Ba2ZnTe2F2 (P-4m2)

The starting structure is a calculated one from the Open Quantum Materials Database.

Method
Structure relaxed by r2SCAN in our DFT code. Also run on that structure: the hybrid HSE06 (VASP). Relaxed separately: PBEsol (our DFT code) and the machine-learned potential SevenNet-0.

Computing times, on virtual CPUs of a shared AMD EPYC server
Method | k-points | One run
r2SCAN (our DFT code) | 6×6×3 | 51 s on 1 CPU
PBEsol (our DFT code) | 6×6×3 | 26 s on 1 CPU
GLLB-SC (GPAW) | 6×6×3 | not given
HSE06 (VASP) | 3×3×2 | not given
HISS (our DFT code) | 3×3×2 | 80 s on 1 CPU
SevenNet-0 | n/a | under 1 s on 1 CPU
One run is the wall time to compute the 7-atom cell from scratch, at fixed geometry with those k-points, plus any analysis of its bands, orbitals and charges, which differs between methods.

Spin-orbit coupling is left out of the properties listed below, though the crystal holds Te.

Properties
Property | r2SCAN | HSE06 | PBEsol | SevenNet-0
Band gap (eV) | 1.95 | 2.40 | 1.51 | n/a
Formation energy (eV/atom) | −2.559 | n/a | −2.302 | −2.335
Volume per atom (Å³) | 26.83 | n/a | 25.82 | 27.54
Mean static permittivity | 12.1 | n/a | 12.9 | n/a
Bulk modulus (GPa) | n/a | n/a | 45 | 36
Harmonic-mean electron mass (m_e) | 0.285 | n/a | 0.262 | n/a
Harmonic-mean hole mass (m_e) | 0.72 | n/a | 0.61 | n/a
Long-wavelength refractive index | 2.28 | n/a | 2.42 | n/a
Shear modulus (GPa) | n/a | n/a | 24 | 14

In r2SCAN the gap is direct; the valence edge is mainly Te p. AK13 in the program VASP disagrees on the harmonic-mean hole mass, giving 1.08 m_e.

Stability
At 0 K, r2SCAN finds no imaginary vibration at the zone centre.

Structure
The crystal is tetragonal, P-4m2 (No. 115), with a = 4.438 Å, c = 9.535 Å. Its sites are F 1c (1/2, 1/2, 1/2), 1d (0, 0, 1/2); Zn 1a (0, 0, 0); Te 2g (1/2, 0, 0.161); Ba 2g (0, 1/2, 0.346). Ba has 4 F at 2.66 Å; Zn has 4 Te at 2.70 Å.